Trigonal Sc8Sn3GeSe4 from first principles

This crystal was built from Sc2GeSe (R-3m) by replacing 75% of the Ge by Sn in an ordered pattern.

How was it computed?
We optimised the atoms and lattice with plane-wave PBEsol in VASP, keeping the symmetry. For comparison we relaxed it with the machine-learned potential PET-OMAD-S.

Computing times, on virtual CPUs of a shared AMD EPYC server
Method | k-points | One run
PBEsol (VASP) | 5×5×5 | 2.5 min on 4 CPUs
r2SCAN-L (VASP) | 5×5×5 | 50 min on 4 CPUs
PET-OMAD-S | n/a | under 1 s on 1 CPU
One run is the wall time to compute the 16-atom cell from scratch, at fixed geometry with those k-points, plus any analysis of its bands, orbitals and charges, which differs between methods.

The density of states is a broadened average over interpolated bands, and can be 20% or more from the value at the Fermi level itself.

Where are the atoms?
The crystal is trigonal (R-3m). Its primitive cell in extended XYZ format, in Å:
16
Lattice="7.7491 0 0 -3.8746 -6.7109 0 0 -4.4739 -6.6373" pbc="T T T"
Sc 0.066 -4.436 -1.7
Sc 1.937 -1.195 -1.7
Sc 3.808 -4.436 -1.7
Sc 1.937 -7.829 -1.781
Sc 3.808 -6.749 -4.937
Sc 1.937 -9.99 -4.937
Sc 0.066 -6.749 -4.937
Sc 1.937 -3.355 -4.856
Sn 0 0 0
Sn -1.937 -3.355 0
Sn 3.875 0 0
Ge 1.937 -3.355 0
Se 0 -2.237 -3.319
Se -1.937 -5.592 -3.319
Se 3.875 -2.237 -3.319
Se 1.937 -5.592 -3.319

What does the calculation predict?
Method | Formation energy (eV/atom) | Volume per atom (Å³) | Bulk modulus (GPa) | Density of states within 0.4 eV of E_F (states/eV per atom)
PBEsol | −1.163 | 21.57 | n/a | 0.43
PET-OMAD-S | −1.185 | 21.48 | 72 | n/a

It has no band gap in PBEsol, and the states at the Fermi level are mainly Sc d. PBEsol in the program GPAW has no result, as it didn't converge within the allowed steps.

What is known of its stability?
At 0 K, PET-OMAD-S finds no imaginary vibration at the zone centre. Its PBEsol energy of mixing from Sc2GeSe and Sc2SnSe in the R-3m structure is +16 meV/atom.